Relaxed structures: ZnSi3O7

One point defect at a time was put into ZnSi3O7: Zn vacancy; Si-on-Zn antisite; Zn interstitial. The perfect cell has 44 atoms. Its lattice was held, and the atoms relaxed.

ZnSi3O7 (Cc), relaxed in r2SCAN:
{"group": "Cc", "cell": {"a": 6.944, "b": 7.867, "c": 9.155, "beta": 110.82}, "sites": [["O", "4a", 0.104, 0.4558, 0.1354], ["O", "4a", 0.168, 0.1594, 0.6147], ["O", "4a", 0.2242, 0.1727, 0.0964], ["O", "4a", 0.2324, 0.365, 0.8931], ["O", "4a", 0.3722, 0.3173, 0.3999], ["O", "4a", 0.3941, 0.0088, 0.3669], ["O", "4a", 0.4918, 0.4371, 0.7521], ["Si", "4a", 0.0553, 0.327, 0.9777], ["Si", "4a", 0.1901, 0.0151, 0.2031], ["Si", "4a", 0.3039, 0.4874, 0.296], ["Zn", "4a", 0.4639, 0.1857, 0.0149]]}

ZnSi3O7 (Cc), relaxed in PBEsol:
{"group": "Cc", "cell": {"a": 6.969, "b": 7.872, "c": 9.183, "beta": 110.94}, "sites": [["O", "4a", 0.1024, 0.4566, 0.1354], ["O", "4a", 0.169, 0.1606, 0.6136], ["O", "4a", 0.2246, 0.1734, 0.0967], ["O", "4a", 0.2331, 0.3642, 0.8931], ["O", "4a", 0.3711, 0.3164, 0.4], ["O", "4a", 0.3954, 0.0073, 0.3668], ["O", "4a", 0.4919, 0.4372, 0.7518], ["Si", "4a", 0.0553, 0.3276, 0.9774], ["Si", "4a", 0.19, 0.0141, 0.2028], ["Si", "4a", 0.3042, 0.4872, 0.2959], ["Zn", "4a", 0.463, 0.1858, 0.0164]]}

ZnSi3O7 (Cc), relaxed in r2SCAN+rVV10:
{"group": "Cc", "cell": {"a": 6.904, "b": 7.854, "c": 9.126, "beta": 110.62}, "sites": [["O", "4a", 0.1017, 0.4554, 0.1361], ["O", "4a", 0.1715, 0.1603, 0.6139], ["O", "4a", 0.225, 0.1729, 0.0966], ["O", "4a", 0.2324, 0.3638, 0.893], ["O", "4a", 0.3697, 0.3173, 0.4012], ["O", "4a", 0.3948, 0.0084, 0.3669], ["O", "4a", 0.4915, 0.4386, 0.7514], ["Si", "4a", 0.0544, 0.3266, 0.9784], ["Si", "4a", 0.1913, 0.0141, 0.2027], ["Si", "4a", 0.3026, 0.487, 0.2961], ["Zn", "4a", 0.4652, 0.1864, 0.0137]]}

A neutral Zn vacancy in ZnSi3O7 (Cc), 44-atom cell, spin-polarized, relaxed in r2SCAN:
43
Lattice="6.9424 0 -0.1582 0 -7.8671 0 0.0237 3.9336 -8.5599" pbc="T T T"
Si 5.787 -0.579 -8.49
Si 2.171 3.258 -8.378
O 1.231 -3.366 -7.759
O 4.731 0.5 -7.79
O 3.75 3.019 -7.762
O 0.272 -0.876 -7.583
O 4.976 -1.917 -7.53
O 1.495 2.077 -7.408
Si 1.127 -2.027 -6.863
Si 4.561 1.848 -6.941
O 6.009 2.463 -6.573
O 2.586 -1.474 -6.48
Si 4.119 -1.857 -6.125
Si 0.621 2.102 -6.074
O 3.739 1.602 -5.538
O 4.269 -3.228 -5.352
O 0.331 -2.315 -5.424
O 4.732 -0.627 -5.21
O 0.767 0.759 -5.22
O 1.211 -4.565 -5.087
Zn 6.655 -0.544 -4.605
Zn 3.163 -4.439 -4.523
Si 3.953 0.585 -4.202
Si 0.464 -3.332 -4.071
O 6.372 -4.462 -3.567
O 2.915 -0.526 -3.527
O 5.464 0.877 -3.475
O 1.975 -3.065 -3.343
O 6.646 -2.035 -3.303
O 3.227 -5.961 -3.245
Si 6.293 -5.808 -2.687
Si 2.764 -1.834 -2.565
O 0.828 -6.387 -2.243
O 4.238 -2.404 -2.25
Si 2.367 -6.08 -1.856
Si 5.799 -2.121 -1.883
O 5.525 -5.588 -1.255
O 1.924 -1.475 -1.243
O 5.96 -0.738 -1.098
O 2.509 -4.686 -1.003
O 6.382 -3.345 -1.017
O 3.009 -7.185 -0.868
Zn 4.912 -7.352 -0.212

A neutral Zn vacancy in ZnSi3O7 (Cc), 44-atom cell, spin-polarized, relaxed in PBEsol:
43
Lattice="6.9677 0 -0.1519 0 -7.8717 0 0.0156 3.9359 -8.5787" pbc="T T T"
Si 5.799 -0.58 -8.512
Si 2.169 3.252 -8.378
O 1.228 -3.373 -7.771
O 4.738 0.498 -7.804
O 3.762 3.033 -7.773
O 0.269 -0.868 -7.607
O 4.996 -1.927 -7.547
O 1.503 2.06 -7.416
Si 4.58 1.852 -6.951
Si 1.125 -2.024 -6.879
O 6.03 2.472 -6.578
O 2.588 -1.468 -6.487
Si 4.127 -1.86 -6.138
Si 0.619 2.093 -6.073
O 3.739 1.613 -5.548
O 4.284 -3.237 -5.36
O 0.316 -2.306 -5.438
O 4.742 -0.622 -5.222
O 0.772 0.751 -5.215
O 1.215 -4.556 -5.099
Zn 6.665 -0.54 -4.613
Zn 3.158 -4.436 -4.542
Si 3.962 0.593 -4.209
Si 0.462 -3.325 -4.08
O 6.382 -4.455 -3.576
O 2.92 -0.516 -3.527
O 5.479 0.876 -3.485
O 1.983 -3.067 -3.35
O 3.241 -5.949 -3.253
O 6.674 -2.023 -3.304
Si 6.31 -5.808 -2.694
Si 2.78 -1.835 -2.57
O 0.823 -6.4 -2.263
O 4.253 -2.417 -2.25
Si 2.361 -6.07 -1.864
Si 5.82 -2.115 -1.875
O 5.535 -5.602 -1.255
O 1.935 -1.475 -1.238
O 5.987 -0.728 -1.093
O 6.409 -3.358 -1.025
O 3.009 -7.208 -0.881
O 2.526 -4.746 -0.94
Zn 4.927 -7.358 -0.221

A neutral Zn vacancy in ZnSi3O7 (Cc), 44-atom cell, spin-polarized, relaxed in r2SCAN+rVV10:
43
Lattice="6.902 0 -0.1653 0 -7.8543 0 0.0327 3.9271 -8.5444" pbc="T T T"
Si 5.762 -0.573 -8.485
Si 2.155 3.258 -8.372
O 1.205 -3.361 -7.755
O 4.69 0.497 -7.798
O 3.733 3.023 -7.751
O 0.287 -0.855 -7.565
O 4.971 -1.919 -7.518
O 1.494 2.065 -7.406
Si 1.121 -2.025 -6.853
Si 4.529 1.838 -6.937
O 5.977 2.444 -6.564
O 2.584 -1.486 -6.469
Si 4.117 -1.863 -6.114
Si 0.631 2.089 -6.064
O 3.704 1.595 -5.536
O 0.324 -2.31 -5.417
O 4.28 -3.229 -5.336
O 4.718 -0.622 -5.21
O 0.795 0.755 -5.2
O 1.213 -4.555 -5.087
Zn 6.637 -0.537 -4.591
Zn 3.162 -4.428 -4.512
Si 3.926 0.579 -4.204
Si 0.457 -3.331 -4.071
O 6.32 -4.458 -3.58
O 2.887 -0.533 -3.536
O 5.434 0.865 -3.471
O 1.968 -3.075 -3.335
O 6.613 -2.03 -3.305
O 3.214 -5.949 -3.24
Si 6.249 -5.797 -2.689
Si 2.742 -1.832 -2.563
O 0.823 -6.372 -2.234
O 4.216 -2.392 -2.235
Si 5.78 -2.112 -1.879
Si 2.359 -6.058 -1.849
O 5.477 -5.573 -1.261
O 1.892 -1.466 -1.252
O 5.948 -0.73 -1.095
O 2.501 -4.659 -1.002
O 6.364 -3.342 -1.026
O 2.993 -7.169 -0.865
Zn 4.895 -7.344 -0.209

A neutral Si-on-Zn antisite in ZnSi3O7 (Cc), 44-atom cell, relaxed in r2SCAN:
44
Lattice="6.9424 0 -0.1582 0 -7.8671 0 0.0237 3.9336 -8.5599" pbc="T T T"
Si 5.828 -0.554 -8.51
Si 2.024 0.187 -8.483
Si 2.135 3.311 -8.417
O 1.181 -3.323 -7.807
O 4.847 0.556 -7.772
O 0.409 -0.871 -7.662
O 3.677 3.022 -7.739
O 5.051 -1.874 -7.515
O 1.304 2.197 -7.457
Si 4.542 1.89 -6.921
Si 1.121 -2.094 -6.797
O 2.612 -1.57 -6.48
O 5.931 2.565 -6.475
Si 4.183 -1.874 -6.1
Si 0.547 2.159 -6.031
O 3.664 1.586 -5.564
O 0.27 -2.272 -5.42
O 4.325 -3.238 -5.33
O 0.722 0.765 -5.312
O 4.718 -0.611 -5.203
O 1.209 -4.493 -5.122
Zn 3.15 -4.426 -4.538
Zn 6.67 -0.458 -4.51
Si 3.92 0.598 -4.22
Si 0.473 -3.296 -4.064
O 6.447 -4.456 -3.524
O 2.937 -0.523 -3.487
O 5.404 0.941 -3.508
O 2.012 -3.004 -3.419
O 3.157 -5.967 -3.261
O 6.668 -2.014 -3.28
Si 6.272 -5.814 -2.688
Si 2.834 -1.859 -2.579
O 0.737 -6.583 -2.294
O 4.281 -2.475 -2.213
Si 2.255 -6.171 -1.917
Si 5.848 -2.096 -1.833
O 5.512 -5.546 -1.26
O 2.16 -4.722 -1.222
O 1.968 -1.592 -1.224
O 5.939 -0.707 -1.099
O 6.51 -3.323 -0.983
O 2.941 -7.235 -0.901
Zn 4.884 -7.345 -0.217

A neutral Si-on-Zn antisite in ZnSi3O7 (Cc), 44-atom cell, relaxed in PBEsol:
44
Lattice="6.9677 0 -0.1519 0 -7.8717 0 0.0156 3.9359 -8.5787" pbc="T T T"
Si 5.831 -0.564 -8.523
Si 2.011 0.235 -8.509
Si 2.142 3.316 -8.43
O 1.18 -3.325 -7.823
O 4.816 0.547 -7.811
O 0.377 -0.87 -7.662
O 3.69 3.037 -7.75
O 5.05 -1.887 -7.536
O 1.313 2.188 -7.468
Si 4.547 1.884 -6.936
Si 1.115 -2.087 -6.81
O 2.607 -1.541 -6.495
O 5.947 2.547 -6.483
Si 4.178 -1.877 -6.115
Si 0.545 2.15 -6.036
O 3.658 1.589 -5.575
O 0.257 -2.268 -5.425
O 4.328 -3.246 -5.34
O 0.739 0.756 -5.306
O 4.731 -0.607 -5.218
O 1.208 -4.49 -5.134
Zn 3.147 -4.433 -4.56
Zn 6.677 -0.462 -4.53
Si 3.93 0.6 -4.224
Si 0.477 -3.292 -4.067
O 6.456 -4.447 -3.527
O 2.942 -0.521 -3.485
O 5.428 0.932 -3.514
O 2.028 -3.017 -3.424
O 3.177 -5.965 -3.269
O 6.71 -2 -3.272
Si 6.294 -5.814 -2.69
Si 2.856 -1.867 -2.579
O 0.739 -6.582 -2.293
O 4.311 -2.48 -2.215
Si 2.265 -6.167 -1.918
Si 5.88 -2.093 -1.821
O 5.514 -5.553 -1.262
O 2.195 -4.711 -1.222
O 1.983 -1.63 -1.207
O 5.979 -0.701 -1.078
O 6.55 -3.331 -0.972
O 2.949 -7.257 -0.911
Zn 4.893 -7.35 -0.227

A neutral Si-on-Zn antisite in ZnSi3O7 (Cc), 44-atom cell, relaxed in r2SCAN+rVV10:
44
Lattice="6.902 0 -0.1653 0 -7.8543 0 0.0327 3.9271 -8.5444" pbc="T T T"
Si 5.806 -0.551 -8.505
Si 2.015 0.193 -8.457
Si 2.116 3.309 -8.413
O 1.155 -3.315 -7.81
O 4.829 0.559 -7.772
O 3.654 3.025 -7.726
O 0.427 -0.857 -7.647
O 5.044 -1.874 -7.505
O 1.284 2.191 -7.458
Si 4.509 1.883 -6.913
Si 1.117 -2.097 -6.786
O 2.611 -1.592 -6.465
O 5.893 2.556 -6.452
Si 4.183 -1.879 -6.088
Si 0.552 2.152 -6.02
O 3.624 1.578 -5.565
O 0.261 -2.266 -5.414
O 4.342 -3.237 -5.309
O 0.747 0.76 -5.302
O 4.703 -0.605 -5.203
O 1.213 -4.481 -5.124
Zn 3.151 -4.414 -4.527
Zn 6.651 -0.447 -4.495
Si 3.89 0.594 -4.223
Si 0.469 -3.292 -4.064
O 6.401 -4.449 -3.533
O 2.908 -0.526 -3.494
O 5.372 0.932 -3.507
O 2.007 -3.01 -3.418
O 3.142 -5.954 -3.259
O 6.639 -2.006 -3.281
Si 6.23 -5.802 -2.69
Si 2.816 -1.857 -2.578
O 0.731 -6.576 -2.289
O 4.263 -2.47 -2.206
Si 2.246 -6.152 -1.912
Si 5.83 -2.088 -1.832
O 5.466 -5.53 -1.267
O 2.149 -4.704 -1.219
O 1.942 -1.588 -1.232
O 5.925 -0.702 -1.094
O 6.495 -3.321 -0.991
O 2.927 -7.222 -0.902
Zn 4.864 -7.337 -0.212

A neutral Zn interstitial in ZnSi3O7 (Cc), 44-atom cell, relaxed in r2SCAN:
45
Lattice="6.9424 0 -0.1582 0 -7.8671 0 0.0237 3.9336 -8.5599" pbc="T T T"
Zn 5.119 -3.531 -8.543
Si 5.724 -0.562 -8.438
Si 2.358 3.301 -8.393
O 4.716 0.609 -7.85
O 1.339 -3.424 -7.684
O 0.327 -0.926 -7.609
O 3.756 2.951 -7.627
O 4.985 -1.841 -7.46
O 1.462 2.057 -7.463
O 5.972 -4.622 -6.971
Si 1.17 -2.081 -6.816
Si 4.869 1.901 -6.837
O 2.586 -1.416 -6.437
Si 0.391 2.479 -6.314
Si 4.127 -1.826 -6.063
O 6.382 1.202 -6.127
O 0.31 -2.382 -5.452
O 3.96 1.682 -5.417
O 4.237 -3.173 -5.273
O 4.773 -0.617 -5.157
O 1.198 -4.619 -5.115
Zn 6.743 -0.452 -4.949
Zn 3.167 -4.501 -4.584
Si 4.176 0.604 -4.111
Si 0.494 -3.313 -4.031
Zn 1.521 0.549 -3.847
O 6.507 -4.507 -3.497
O 2.057 -3.059 -3.408
O 6.704 -2.092 -3.29
O 3.205 -0.57 -3.337
O 5.563 0.932 -3.343
O 3.167 -6.024 -3.176
Si 6.364 -5.784 -2.541
Si 2.955 -1.982 -2.544
O 4.372 -2.634 -2.216
O 0.917 -6.331 -1.981
Si 5.894 -2.121 -1.871
Si 2.509 -5.977 -1.626
O 5.502 -5.535 -1.19
O 2.103 -1.63 -1.19
O 5.973 -0.709 -1.197
O 2.664 -4.59 -0.932
O 6.536 -3.322 -0.923
O 3.091 -7.249 -0.801
Zn 1.491 -3.427 -0.101

A neutral Zn interstitial in ZnSi3O7 (Cc), 44-atom cell, relaxed in PBEsol:
45
Lattice="6.9677 0 -0.1519 0 -7.8717 0 0.0156 3.9359 -8.5787" pbc="T T T"
Zn 5.12 -3.537 -8.556
Si 5.736 -0.568 -8.45
Si 2.361 3.293 -8.405
O 4.717 0.602 -7.865
O 1.327 -3.451 -7.678
O 0.327 -0.932 -7.637
O 3.773 2.957 -7.641
O 5.002 -1.853 -7.47
O 1.479 2.036 -7.474
O 5.988 -4.62 -6.977
Si 1.167 -2.085 -6.827
Si 4.889 1.898 -6.848
O 2.589 -1.415 -6.446
Si 0.393 2.482 -6.333
Si 4.135 -1.833 -6.068
O 6.402 1.193 -6.141
O 0.296 -2.373 -5.458
O 3.965 1.688 -5.425
O 4.258 -3.181 -5.268
O 4.786 -0.615 -5.163
O 1.2 -4.618 -5.119
Zn 6.754 -0.455 -4.934
Zn 3.167 -4.501 -4.605
Si 4.181 0.609 -4.113
Si 0.494 -3.313 -4.035
Zn 1.527 0.598 -3.907
O 6.514 -4.499 -3.497
O 2.066 -3.071 -3.413
O 6.74 -2.072 -3.287
O 3.197 -0.562 -3.342
O 5.588 0.919 -3.349
O 3.188 -6.014 -3.181
Si 6.385 -5.788 -2.541
Si 2.962 -1.982 -2.547
O 4.389 -2.63 -2.219
O 0.918 -6.336 -1.988
Si 5.915 -2.113 -1.864
Si 2.514 -5.979 -1.626
O 5.508 -5.549 -1.188
O 2.1 -1.641 -1.188
O 6.006 -0.695 -1.187
O 2.682 -4.585 -0.929
O 6.558 -3.33 -0.922
O 3.096 -7.258 -0.795
Zn 1.484 -3.436 -0.117

A neutral Zn interstitial in ZnSi3O7 (Cc), 44-atom cell, relaxed in r2SCAN+rVV10:
45
Lattice="6.902 0 -0.1653 0 -7.8543 0 0.0327 3.9271 -8.5444" pbc="T T T"
Zn 5.106 -3.527 -8.529
Si 5.689 -0.558 -8.437
Si 2.343 3.296 -8.386
O 4.679 0.61 -7.851
O 1.321 -3.421 -7.685
O 0.332 -0.922 -7.602
O 3.739 2.954 -7.617
O 4.964 -1.841 -7.455
O 1.466 2.046 -7.446
O 5.946 -4.617 -6.954
Si 1.16 -2.083 -6.81
Si 4.84 1.896 -6.83
O 2.575 -1.423 -6.423
Si 0.399 2.46 -6.294
Si 4.116 -1.833 -6.055
O 6.346 1.185 -6.125
O 0.299 -2.384 -5.45
O 3.929 1.672 -5.414
O 4.242 -3.175 -5.261
O 4.756 -0.622 -5.154
O 1.202 -4.617 -5.1
Zn 6.722 -0.463 -4.936
Zn 3.169 -4.49 -4.562
Si 4.158 0.595 -4.112
Si 0.485 -3.312 -4.031
Zn 1.52 0.588 -3.854
O 6.441 -4.495 -3.513
O 2.046 -3.062 -3.403
O 6.668 -2.079 -3.297
O 3.185 -0.567 -3.335
O 5.544 0.915 -3.344
O 3.165 -6.006 -3.169
Si 6.321 -5.768 -2.546
Si 2.932 -1.975 -2.541
O 4.348 -2.623 -2.208
O 0.917 -6.297 -1.975
Si 5.871 -2.109 -1.871
Si 2.511 -5.958 -1.619
O 5.449 -5.522 -1.203
O 2.071 -1.625 -1.195
O 5.966 -0.7 -1.195
O 2.678 -4.574 -0.923
O 6.505 -3.319 -0.933
O 3.08 -7.24 -0.805
Zn 1.496 -3.43 -0.087
